Trigonal Sm4Ni9Ge2Si3 from first principles

The starting structure is that of Y4Rh9Si5 (R-3m), with Y replaced by Sm, Rh replaced by Ni, and the Si on one of its sites replaced by Ge.

Method
VASP relaxed the atoms and the lattice in PBE, with PBE PAW potentials (Si, Ni_pv, Ge_d, Sm_3), a 520 eV cutoff, Gaussian smearing of 0.1 eV and 6×6×6 k-points along the computed cell's own vectors. The spins are collinear and spin–orbit coupling is left out, so no moment has an orbital part. An atom's moment is the part within a sphere round it, so the atoms' moments needn't add up to the cell's.

Computing times, on virtual CPUs of a shared server
Method | k-points | Work | Runs | Total CPU time
PBE (VASP) | 6×6×6 | 1 cell of 18 atoms, relaxed | 5 | 6.7 h
A total includes any relaxation, mostly from another method's geometry, and further runs for band edges, spin states, other properties or references, whose cells and meshes can differ.

The 4f electrons of Sm are frozen in the core, as in Sm³⁺, so no computed moment includes theirs. By Hund's rules the free ion has 0.71 μB, from spin and orbit together, and a crystal's field can lower that. The PBE formation energy is against the pure elements, each relaxed by the same method, and has no fitted corrections. In a test on known compounds, such values lay typically 0.05 eV per atom from measured enthalpies, and over 0.18 in one case of ten. It doesn't show whether the crystal is stable against other compounds.

Structure
The crystal is trigonal, R-3m (No. 166, hexagonal axes), with a = 5.292 Å, c = 34.085 Å. These and the sites are of the conventional cell, and the computed one has 18 atoms.

Element | Site | Position | Spin moment in PBE, without the 4f electrons of Sm (μB)
Si | 3b | 0, 0, 1/2 | 0.00
Si | 6c | 0, 0, 0.3872 | 0.00
Ni | 18h | 0.0073, 0.5036, 0.1081 | 0.00
Ni | 9e | 0, 1/2, 0 | 0.00
Ge | 6c | 0, 0, 0.2779 | 0.00
Sm | 6c | 0, 0, 0.0511 | 0.00
Sm | 6c | 0, 0, 0.1489 | 0.00

Results
Property | Method and value
Net spin moment of the 18-atom cell, without the 4f electrons of Sm | PBE gives 0.00 μB
Formation energy | PBE gives −0.576 eV/atom
Volume | PBE gives 15.31 Å³ per atom

In PBE the state given has no atom with a moment of 0.1 μB or more, and no gap or one of under 0.1 eV. Its spins started with sizes of 1.5 μB on Ni. The crystal was first relaxed from a start with parallel spins, and two other patterns of signs were then tried at that geometry. Both ended with much the same moments as the first. An order that wasn't tried may lie lower. The relaxation kept the symmetry of the atoms and their starting spins. Any distortions of under 0.02 Å were then averaged out.